Relaxed structures: CuZr

Biaxial strain was applied to CuZr in the (001) plane. Positive strain is tensile. The atoms and the rest of the lattice relaxed, so that the only stress is the imposed one.

CuZr (Cm), -0.75% biaxial strain in the (001) plane, relaxed in PBE (GPAW):
{"group": "Cm", "cell": {"a": 6.477, "b": 8.224, "c": 5.48, "beta": 106.33}, "sites": [["Cu", "2a", 0.2226, 0.5, 0.4437], ["Cu", "2a", 0.3031, 0, 0.4363], ["Cu", "4b", 0.1939, 0.2497, 0.154], ["Zr", "2a", 0.402, 0.5, 0.9964], ["Zr", "2a", 0.4041, 0, 0.9782], ["Zr", "4b", 0.052, 0.224, 0.5965]]}

CuZr (Cm), +0.75% biaxial strain in the (001) plane, relaxed in PBE (GPAW):
{"group": "Cm", "cell": {"a": 6.574, "b": 8.348, "c": 5.299, "beta": 103.43}, "sites": [["Cu", "2a", 0.2175, 0.5, 0.4533], ["Cu", "2a", 0.3012, 0, 0.4361], ["Cu", "4b", 0.1971, 0.2499, 0.1484], ["Zr", "2a", 0.4091, 0.5, 0.0084], ["Zr", "2a", 0.4104, 0, 0.9762], ["Zr", "4b", 0.0455, 0.2223, 0.5923]]}

CuZr (Cm), +1.5% biaxial strain in the (001) plane, relaxed in PBE (GPAW):
{"group": "Cm", "cell": {"a": 6.624, "b": 8.41, "c": 5.239, "beta": 102.85}, "sites": [["Cu", "2a", 0.2003, 0.5, 0.5634], ["Cu", "2a", 0.2838, 0, 0.5438], ["Cu", "4b", 0.3015, 0.25, 0.8538], ["Zr", "2a", 0.0881, 0.5, 0.0239], ["Zr", "2a", 0.0895, 0, 0.9881], ["Zr", "4b", 0.4559, 0.2775, 0.4089]]}

CuZr (Cm), +1.5% biaxial strain in the (001) plane, other dimensions held, relaxed in PBE (GPAW):
{"group": "Cm", "cell": {"a": 6.623, "b": 8.41, "c": 5.374, "beta": 104.45}, "sites": [["Cu", "2a", 0.1985, 0.5, 0.5627], ["Cu", "2a", 0.28, 0, 0.549], ["Cu", "4b", 0.3042, 0.2501, 0.8506], ["Zr", "2a", 0.0914, 0.5, 0.0212], ["Zr", "2a", 0.0925, 0, 0.9945], ["Zr", "4b", 0.4529, 0.2768, 0.408]]}
